Relaxed structures: Sc3AlN4

Films of Sc3AlN4 with (11-20) faces were cut to different thicknesses. Each has the bulk's composition, and bare surfaces. Indices refer to the conventional cell of the ordered crystal (R-3m). On the cubic axes of the simpler crystal in which Al and Sc aren't told apart, (11-20) is of the type {110}. The in-plane lattice was held at the bulk's, and all atoms relaxed.

Sc3AlN4 (R-3m), relaxed in r2SCAN (VASP):
{"group": "R-3m", "cell": {"a": 3.117, "c": 30.414}, "sites": [["Al", "3b", 0, 0, 0.5], ["N", "6c", 0, 0, 0.1298], ["N", "6c", 0, 0, 0.3766], ["Sc", "3a", 0, 0, 0], ["Sc", "6c", 0, 0, 0.2468]]}

The (11-20) surface of Sc3AlN4 (R-3m), 4.7 Å film, relaxed in r2SCAN (VASP):
24
Lattice="10.2966 0.0027 0 -0.9448 5.315 0 0 0 16.1002" pbc="T T F"
N 8.853 0.653 6.511
Sc 2.443 1.195 6.498
Sc -0.472 2.657 6.547
Sc 6.909 4.123 6.498
N 0.499 4.664 6.511
N 5.838 1.753 6.59
N 3.514 3.565 6.59
Al 5.148 0.001 6.769
Sc 0 0 8.05
N 3.734 0.732 8.05
Sc 7.375 1.368 8.05
N 0.982 1.987 8.05
Al 4.676 2.659 8.05
N 8.37 3.331 8.05
Sc 1.977 3.95 8.05
N 5.618 4.586 8.05
Al 5.148 0.001 9.331
N 5.838 1.753 9.51
N 3.514 3.565 9.51
N 8.853 0.653 9.589
Sc 2.443 1.195 9.602
Sc -0.472 2.657 9.553
Sc 6.909 4.123 9.602
N 0.499 4.664 9.589

The (11-20) surface of Sc3AlN4 (R-3m), 6.2 Å film, relaxed in r2SCAN (VASP):
32
Lattice="10.2966 0.0027 0 -0.9448 5.315 0 0 0 17.6503" pbc="T T F"
N 8.852 0.62 6.542
Sc 2.406 1.308 6.508
Sc -0.472 2.657 6.526
Sc 6.946 4.01 6.508
N 0.5 4.698 6.542
N 5.927 1.762 6.584
N 3.425 3.556 6.584
Al 5.148 0.001 6.951
Al 4.676 2.659 7.653
Sc 0 0 7.903
Sc 7.426 1.296 7.94
N 0.961 2.019 7.868
N 8.391 3.298 7.868
Sc 1.926 4.022 7.94
N 3.749 0.815 7.961
N 5.602 4.502 7.961
Sc 2.398 1.364 9.71
N 6.075 1.845 9.689
Sc -0.472 2.657 9.747
N 3.277 3.473 9.689
Sc 6.953 3.954 9.71
N 8.864 0.641 9.782
N 0.488 4.677 9.782
Al 5.148 0.001 9.998
Al 4.676 2.659 10.699
Sc 0 0 11.124
N 3.897 0.898 11.066
Sc 7.418 1.353 11.143
N 0.973 2.04 11.109
N 8.379 3.278 11.109
Sc 1.933 3.965 11.143
N 5.455 4.42 11.066

The (11-20) surface of Sc3AlN4 (R-3m), 7.8 Å film, relaxed in r2SCAN (VASP):
40
Lattice="10.2966 0.0027 0 -0.9448 5.315 0 0 0 19.2004" pbc="T T F"
N 8.805 0.606 6.479
Sc 2.513 1.302 6.519
Sc -0.472 2.657 6.478
Sc 6.838 4.015 6.519
N 0.547 4.712 6.479
N 5.844 1.789 6.643
N 3.507 3.529 6.643
Al 5.148 0.001 6.907
Sc 0 0 7.904
N 0.97 2.011 7.887
N 8.381 3.307 7.887
Sc 7.426 1.326 7.958
Al 4.676 2.659 8.036
Sc 1.926 3.992 7.958
N 3.791 0.713 8.093
N 5.561 4.605 8.093
Al 5.148 0.001 9.6
N 8.898 0.671 9.6
Sc 2.395 1.327 9.6
N 5.932 1.949 9.6
Sc -0.472 2.657 9.6
N 3.419 3.369 9.6
Sc 6.957 3.991 9.6
N 0.454 4.647 9.6
N 3.791 0.713 11.107
N 5.561 4.605 11.107
Sc 7.426 1.326 11.243
Al 4.676 2.659 11.164
Sc 1.926 3.992 11.243
Sc 0 0 11.296
N 0.97 2.011 11.314
N 8.381 3.307 11.314
Al 5.148 0.001 12.294
N 5.844 1.789 12.557
N 3.507 3.529 12.557
N 8.805 0.606 12.721
Sc 2.513 1.302 12.681
Sc -0.472 2.657 12.723
Sc 6.838 4.015 12.681
N 0.547 4.712 12.721
